Relaxed structures: CuH4CoO4

A uniaxial stress strained CuH4CoO4 along [100]. Positive strain is tensile. Indices refer to the conventional cell of the ordered crystal (P-1). The atoms and the rest of the lattice relaxed, so that the only stress is the imposed one.

CuH4CoO4 (P-1), -1.6% uniaxial strain along [100], spin-polarized, relaxed in rVV10:
{"group": "P-1", "cell": {"a": 3.249, "b": 4.641, "c": 5.532, "alpha": 85.39, "beta": 84.63, "gamma": 84.63}, "sites": [["Co", "1a", 0, 0, 0], ["Cu", "1f", 0.5, 0, 0.5], ["H", "2i", 0.1445, 0.4447, 0.6628], ["H", "2i", 0.3857, 0.4235, 0.1729], ["O", "2i", 0.053, 0.2489, 0.6748], ["O", "2i", 0.4514, 0.2137, 0.1666]]}

CuH4CoO4 (P-1), -0.8% uniaxial strain along [100], spin-polarized, relaxed in rVV10:
{"group": "P-1", "cell": {"a": 3.276, "b": 4.627, "c": 5.515, "alpha": 85.58, "beta": 84.69, "gamma": 84.73}, "sites": [["Co", "1a", 0, 0, 0], ["Cu", "1f", 0.5, 0, 0.5], ["H", "2i", 0.1417, 0.4455, 0.664], ["H", "2i", 0.3878, 0.4242, 0.1737], ["O", "2i", 0.054, 0.2482, 0.6747], ["O", "2i", 0.4528, 0.214, 0.1664]]}

CuH4CoO4 (P-1), +0.8% uniaxial strain along [100], spin-polarized, relaxed in rVV10:
{"group": "P-1", "cell": {"a": 3.329, "b": 4.6, "c": 5.482, "alpha": 85.95, "beta": 84.78, "gamma": 84.88}, "sites": [["Co", "1a", 0, 0, 0], ["Cu", "1f", 0.5, 0, 0.5], ["H", "2i", 0.137, 0.4468, 0.6666], ["H", "2i", 0.3912, 0.4256, 0.1756], ["O", "2i", 0.0559, 0.2469, 0.6746], ["O", "2i", 0.4551, 0.2145, 0.1663]]}

CuH4CoO4 (P-1), +1.6% uniaxial strain along [100], spin-polarized, relaxed in rVV10:
{"group": "P-1", "cell": {"a": 3.355, "b": 4.588, "c": 5.466, "alpha": 86.13, "beta": 84.81, "gamma": 84.92}, "sites": [["Co", "1a", 0, 0, 0], ["Cu", "1f", 0.5, 0, 0.5], ["H", "2i", 0.135, 0.4473, 0.6679], ["H", "2i", 0.3926, 0.4263, 0.1766], ["O", "2i", 0.0567, 0.2464, 0.6746], ["O", "2i", 0.4561, 0.2147, 0.1663]]}

CuH4CoO4 (P-1), +1.6% uniaxial strain along [100], other dimensions held, spin-polarized, relaxed in rVV10:
{"group": "P-1", "cell": {"a": 3.355, "b": 4.614, "c": 5.5, "alpha": 85.76, "beta": 84.66, "gamma": 84.74}, "sites": [["Co", "1a", 0, 0, 0], ["Cu", "1f", 0.5, 0, 0.5], ["H", "2i", 0.1362, 0.4451, 0.6668], ["H", "2i", 0.3916, 0.4236, 0.1753], ["O", "2i", 0.0576, 0.2454, 0.6746], ["O", "2i", 0.4543, 0.213, 0.1662]]}
